Relaxed structures: MgAgSb

Hydrostatic pressure was applied to MgAgSb. The atoms and the lattice relaxed at each pressure.

MgAgSb (F-43m), at 1.5 GPa, relaxed in PBEsol (VASP):
{"group": "F-43m", "cell": {"a": 6.426}, "sites": [["Ag", "4c", 0.25, 0.25, 0.25], ["Mg", "4b", 0, 0, 0.5], ["Sb", "4a", 0, 0, 0]]}

MgAgSb (F-43m), at 1.5 GPa, relaxed in LDA (ABINIT):
{"group": "F-43m", "cell": {"a": 6.364}, "sites": [["Ag", "4c", 0.25, 0.25, 0.25], ["Mg", "4b", 0, 0, 0.5], ["Sb", "4a", 0, 0, 0]]}

MgAgSb (F-43m), at 3 GPa, relaxed in PBEsol (VASP):
{"group": "F-43m", "cell": {"a": 6.385}, "sites": [["Ag", "4c", 0.25, 0.25, 0.25], ["Mg", "4b", 0, 0, 0.5], ["Sb", "4a", 0, 0, 0]]}

MgAgSb (F-43m), at 3 GPa, relaxed in LDA (ABINIT):
{"group": "F-43m", "cell": {"a": 6.326}, "sites": [["Ag", "4c", 0.25, 0.25, 0.25], ["Mg", "4b", 0, 0, 0.5], ["Sb", "4a", 0, 0, 0]]}

MgAgSb (F-43m), at 6 GPa, relaxed in PBEsol (VASP):
{"group": "F-43m", "cell": {"a": 6.312}, "sites": [["Ag", "4c", 0.25, 0.25, 0.25], ["Mg", "4b", 0, 0, 0.5], ["Sb", "4a", 0, 0, 0]]}

MgAgSb (F-43m), at 6 GPa, relaxed in LDA (ABINIT):
{"group": "F-43m", "cell": {"a": 6.259}, "sites": [["Ag", "4c", 0.25, 0.25, 0.25], ["Mg", "4b", 0, 0, 0.5], ["Sb", "4a", 0, 0, 0]]}
